Relaxed structures: CrPt3

In CrPt3, one Pt atom in 24 was replaced by Ni, Pd or Au. All runs used one cell of 32 atoms, in which the atoms and the lattice relaxed.

CrPt3 (Pm-3m), spin-polarized, relaxed in r2SCAN+rVV10:
{"group": "Pm-3m", "cell": {"a": 3.879}, "sites": [["Cr", "1a", 0, 0, 0], ["Pt", "3c", 0, 0.5, 0.5]]}

Ni substituting for Pt in CrPt3 (Pm-3m), 1 in 24, spin-polarized, relaxed in r2SCAN:
{"group": "P4/mmm", "cell": {"a": 7.772, "c": 7.756}, "sites": [["Cr", "4j", 0.249, 0.249, 0], ["Cr", "4k", 0.2485, 0.2485, 0.5], ["Ni", "1a", 0, 0, 0], ["Pt", "1b", 0, 0, 0.5], ["Pt", "1c", 0.5, 0.5, 0], ["Pt", "1d", 0.5, 0.5, 0.5], ["Pt", "2e", 0, 0.5, 0.5], ["Pt", "2f", 0, 0.5, 0], ["Pt", "8s", 0, 0.2466, 0.2432], ["Pt", "8t", 0.2489, 0.5, 0.2499]]}

Ni substituting for Pt in CrPt3 (Pm-3m), 1 in 24, spin-polarized, relaxed in PBEsol:
{"group": "P4/mmm", "cell": {"a": 7.706, "c": 7.686}, "sites": [["Cr", "4j", 0.2483, 0.2483, 0], ["Cr", "4k", 0.2491, 0.2491, 0.5], ["Ni", "1a", 0, 0, 0], ["Pt", "1b", 0, 0, 0.5], ["Pt", "1c", 0.5, 0.5, 0], ["Pt", "1d", 0.5, 0.5, 0.5], ["Pt", "2e", 0, 0.5, 0.5], ["Pt", "2f", 0, 0.5, 0], ["Pt", "8s", 0, 0.2468, 0.2442], ["Pt", "8t", 0.2491, 0.5, 0.25]]}

Pd substituting for Pt in CrPt3 (Pm-3m), 1 in 24, spin-polarized, relaxed in r2SCAN:
{"group": "P4/mmm", "cell": {"a": 7.788, "c": 7.784}, "sites": [["Cr", "4j", 0.2504, 0.2504, 0], ["Cr", "4k", 0.2499, 0.2499, 0.5], ["Pd", "1a", 0, 0, 0], ["Pt", "1b", 0, 0, 0.5], ["Pt", "1c", 0.5, 0.5, 0], ["Pt", "1d", 0.5, 0.5, 0.5], ["Pt", "2e", 0, 0.5, 0.5], ["Pt", "2f", 0, 0.5, 0], ["Pt", "8s", 0, 0.2496, 0.2499], ["Pt", "8t", 0.2498, 0.5, 0.2499]]}

Pd substituting for Pt in CrPt3 (Pm-3m), 1 in 24, spin-polarized, relaxed in PBEsol:
{"group": "P4/mmm", "cell": {"a": 7.721, "c": 7.721}, "sites": [["Cr", "4j", 0.2505, 0.2505, 0], ["Cr", "4k", 0.2498, 0.2498, 0.5], ["Pd", "1a", 0, 0, 0], ["Pt", "1b", 0, 0, 0.5], ["Pt", "1c", 0.5, 0.5, 0], ["Pt", "1d", 0.5, 0.5, 0.5], ["Pt", "2e", 0, 0.5, 0.5], ["Pt", "2f", 0, 0.5, 0], ["Pt", "8s", 0, 0.2496, 0.2497], ["Pt", "8t", 0.2498, 0.5, 0.2501]]}

Au substituting for Pt in CrPt3 (Pm-3m), 1 in 24, spin-polarized, relaxed in r2SCAN:
{"group": "P4/mmm", "cell": {"a": 7.805, "c": 7.797}, "sites": [["Au", "1a", 0, 0, 0], ["Cr", "4j", 0.253, 0.253, 0], ["Cr", "4k", 0.2503, 0.2503, 0.5], ["Pt", "1b", 0, 0, 0.5], ["Pt", "1c", 0.5, 0.5, 0], ["Pt", "1d", 0.5, 0.5, 0.5], ["Pt", "2e", 0, 0.5, 0.5], ["Pt", "2f", 0, 0.5, 0], ["Pt", "8s", 0, 0.251, 0.2521], ["Pt", "8t", 0.25, 0.5, 0.2502]]}

Au substituting for Pt in CrPt3 (Pm-3m), 1 in 24, spin-polarized, relaxed in PBEsol:
{"group": "P4/mmm", "cell": {"a": 7.737, "c": 7.737}, "sites": [["Au", "1a", 0, 0, 0], ["Cr", "4j", 0.2535, 0.2535, 0], ["Cr", "4k", 0.25, 0.25, 0.5], ["Pt", "1b", 0, 0, 0.5], ["Pt", "1c", 0.5, 0.5, 0], ["Pt", "1d", 0.5, 0.5, 0.5], ["Pt", "2e", 0, 0.5, 0.5], ["Pt", "2f", 0, 0.5, 0], ["Pt", "8s", 0, 0.251, 0.2517], ["Pt", "8t", 0.25, 0.5, 0.2503]]}

Au substituting for Pt in CrPt3 (Pm-3m), 1 in 24, spin-polarized, relaxed in r2SCAN+rVV10:
{"group": "P4/mmm", "cell": {"a": 7.774, "c": 7.767}, "sites": [["Au", "1a", 0, 0, 0], ["Cr", "4j", 0.2529, 0.2529, 0], ["Cr", "4k", 0.2503, 0.2503, 0.5], ["Pt", "1b", 0, 0, 0.5], ["Pt", "1c", 0.5, 0.5, 0], ["Pt", "1d", 0.5, 0.5, 0.5], ["Pt", "2e", 0, 0.5, 0.5], ["Pt", "2f", 0, 0.5, 0], ["Pt", "8s", 0, 0.251, 0.252], ["Pt", "8t", 0.25, 0.5, 0.2502]]}
